Relaxed structures: LiInTe2

In LiInTe2, a fraction x of the In atoms was replaced by Al. Every composition used one cell of 8 atoms with 2 of these sites, and the atoms and the lattice relaxed.

LiInTe2 (I-42d), relaxed in PBEsol (GPAW):
{"group": "I-42d", "cell": {"a": 6.426, "c": 12.558}, "sites": [["In", "4a", 0, 0, 0], ["Li", "4b", 0, 0, 0.5], ["Te", "8d", 0.2429, 0.25, 0.625]]}
